Relaxed structures: SrVNiAs2

In SrVNiAs2, every Sr atom was replaced by Na, Ca or Eu. Each began in the structure of SrVNiAs2, and the atoms and the lattice relaxed within its symmetry.

SrVNiAs2 (I-4m2), spin-polarized, relaxed in N12 (VASP):
{"group": "I-4m2", "cell": {"a": 3.927, "c": 11.96}, "sites": [["As", "4e", 0, 0, 0.3618], ["Ni", "2d", 0, 0.5, 0.75], ["Sr", "2a", 0, 0, 0], ["V", "2c", 0, 0.5, 0.25]]}

SrVNiAs2 (I-4m2), spin-polarized, relaxed in PBEsol+U (VASP):
{"group": "I-4m2", "cell": {"a": 3.942, "c": 12.217}, "sites": [["As", "4e", 0, 0, 0.3612], ["Ni", "2d", 0, 0.5, 0.75], ["Sr", "2a", 0, 0, 0], ["V", "2c", 0, 0.5, 0.25]]}

NaVNiAs2 (I-4m2), relaxed in N12 (VASP):
{"group": "I-4m2", "cell": {"a": 3.812, "c": 12.019}, "sites": [["As", "4e", 0, 0, 0.3665], ["Na", "2a", 0, 0, 0], ["Ni", "2d", 0, 0.5, 0.75], ["V", "2c", 0, 0.5, 0.25]]}

NaVNiAs2 (I-4m2), relaxed in r2SCAN (our DFT code):
{"group": "I-4m2", "cell": {"a": 3.831, "c": 12.642}, "sites": [["As", "4e", 0, 0, 0.3626], ["Na", "2a", 0, 0, 0], ["Ni", "2d", 0, 0.5, 0.75], ["V", "2c", 0, 0.5, 0.25]]}

CaVNiAs2 (I-4m2), spin-polarized, relaxed in N12 (VASP):
{"group": "I-4m2", "cell": {"a": 3.911, "c": 11.012}, "sites": [["As", "4e", 0, 0, 0.371], ["Ca", "2a", 0, 0, 0], ["Ni", "2d", 0, 0.5, 0.75], ["V", "2c", 0, 0.5, 0.25]]}

CaVNiAs2 (I-4m2), spin-polarized, relaxed in r2SCAN (our DFT code):
{"group": "I-4m2", "cell": {"a": 3.929, "c": 11.911}, "sites": [["As", "4e", 0, 0, 0.3661], ["Ca", "2a", 0, 0, 0], ["Ni", "2d", 0, 0.5, 0.75], ["V", "2c", 0, 0.5, 0.25]]}

EuVNiAs2 (I-4m2), spin-polarized, relaxed in N12 (VASP):
{"group": "I-4m2", "cell": {"a": 3.929, "c": 11.249}, "sites": [["As", "4e", 0, 0, 0.368], ["Eu", "2a", 0, 0, 0], ["Ni", "2d", 0, 0.5, 0.75], ["V", "2c", 0, 0.5, 0.25]]}

EuVNiAs2 (I-4m2), spin-polarized, relaxed in PBEsol+U (VASP):
{"group": "I-4m2", "cell": {"a": 3.93, "c": 11.927}, "sites": [["As", "4e", 0, 0, 0.364], ["Eu", "2a", 0, 0, 0], ["Ni", "2d", 0, 0.5, 0.75], ["V", "2c", 0, 0.5, 0.25]]}

EuVNiAs2 (I-4m2), spin-polarized, relaxed in r2SCAN (our DFT code):
{"group": "I-4m2", "cell": {"a": 3.958, "c": 12.049}, "sites": [["As", "4e", 0, 0, 0.3636], ["Eu", "2a", 0, 0, 0], ["Ni", "2d", 0, 0.5, 0.75], ["V", "2c", 0, 0.5, 0.25]]}

CaVNiAs2 (I-4m2), held on the lattice of SrVNiAs2, spin-polarized, relaxed in PBEsol (our DFT code):
{"group": "I-4m2", "cell": {"a": 3.933, "c": 12.217}, "sites": [["As", "4e", 0, 0, 0.3638], ["Ca", "2a", 0, 0, 0], ["Ni", "2d", 0, 0.5, 0.75], ["V", "2c", 0, 0.5, 0.25]]}

CaVNiAs2 (I-4m2), held on the lattice of SrVNiAs2, spin-polarized, relaxed in N12 (VASP):
{"group": "I-4m2", "cell": {"a": 3.927, "c": 11.96}, "sites": [["As", "4e", 0, 0, 0.3644], ["Ca", "2a", 0, 0, 0], ["Ni", "2d", 0, 0.5, 0.75], ["V", "2c", 0, 0.5, 0.25]]}

CaVNiAs2 (I-4m2), held on the lattice of SrVNiAs2, spin-polarized, relaxed in r2SCAN (our DFT code):
{"group": "I-4m2", "cell": {"a": 3.972, "c": 12.524}, "sites": [["As", "4e", 0, 0, 0.3618], ["Ca", "2a", 0, 0, 0], ["Ni", "2d", 0, 0.5, 0.75], ["V", "2c", 0, 0.5, 0.25]]}
